Computed properties of Ba6RuOsN6O (R3)

Ba6RuOsN6O was derived from Ba6Os2N6O (R-3) by replacing 50% of the Os by Ru in an ordered pattern.

The geometry is from r2SCAN (our DFT code, 500 eV cutoff) under symmetry constraints. Single-point runs followed with the hybrid HSE06 (VASP).

Computing times, on virtual CPUs of a shared AMD EPYC server
Method | k-points | One run
r2SCAN (our DFT code) | 5×5×5 | 3.7 min on 1 CPU
r2SCAN (VASP) | 5×5×5 | not given
r2SCAN+D3(BJ) (our DFT code) | 5×5×5 | 3.1 min on 1 CPU
HSE06 (VASP) | 3×3×3 | not given
PBEsol+DMFT (w2dynamics) | 6×6×6 | not given
One run is the wall time to compute the 15-atom cell from scratch, at fixed geometry with those k-points, plus any analysis of its bands, orbitals and charges, which differs between methods. DMFT's k-points and times are for primitive cells, which can have fewer atoms, and one run covers its bands and all the iterations of its loop.

r2SCAN tends to overstate a metal's moments. The density of states is a broadened average over interpolated bands, and can be 20% or more from the value at the Fermi level itself. The spins were started parallel, and another order may lie lower. A review of the runs doubts the density of states and spin moment per atom from EV93 (VASP), as the run may have ended in a false, metastable or unconverged electronic or spin state.

data_Ba6RuOsN6O
_symmetry_space_group_name_H-M 'R3'
_symmetry_Int_Tables_number 146
_cell_length_a 8.084
_cell_length_b 8.084
_cell_length_c 17.258
_cell_angle_alpha 90
_cell_angle_beta 90
_cell_angle_gamma 120
loop_
_atom_site_label
_atom_site_fract_x
_atom_site_fract_y
_atom_site_fract_z
N1 0.005 0.2283 0.2482
N2 0.6611 0.1073 0.0845
O1 0 0 0.0008
Ba1 0.0833 0.3178 0.0822
Ba2 0.5868 0.0154 0.2517
Ru1 0 0 0.2491
Os1 0 0 0.7504

At 0 K, the machine-learned potential SevenNet-0 finds no imaginary vibration at the zone centre. Its r2SCAN energy of mixing from Ba6Os2N6O and Ba6Ru2N6O in the R-3 structure is −3 meV/atom.

Formation energy (eV/atom): r2SCAN gives −0.966
Spin moment per atom (μB): r2SCAN gives 0.27, HSE06 gives 0.13
Volume per atom (Å³): r2SCAN gives 21.70
Density of states within 0.4 eV of E_F (states/eV per atom): r2SCAN gives 0.31

It has no band gap in r2SCAN, and the states at the Fermi level are mainly N p and Os d. In VASP, r2SCAN gives a spin moment per atom of 0.13 μB. Local-orbital LDA in the program SIESTA disagrees on the density of states within 0.4 eV of E_F, giving 0.70 states/eV per atom. EV93 in the program VASP disagrees on the density of states within 0.4 eV of E_F, giving 0.60 states/eV per atom. The hybrid HSE06 in our DFT code has no result, as its electronic state failed the program's own checks. The hybrid HISS in our DFT code has no result, as its electronic state failed the program's own checks. Dynamical mean-field theory (PBEsol+DMFT in w2dynamics; U = 4.8 eV and J = 0.62 eV on Ru d; a static U of 6 eV on N p and 8 eV on O p) describes the paramagnet at 600 K. Such results depend on U and J, and some true Mott insulators stay metals. The paramagnet is a bad metal, in which d electrons of Ru scatter too strongly to form quasiparticles, so it has no mass enhancement. It has unscreened d moments of up to 0.8 μB.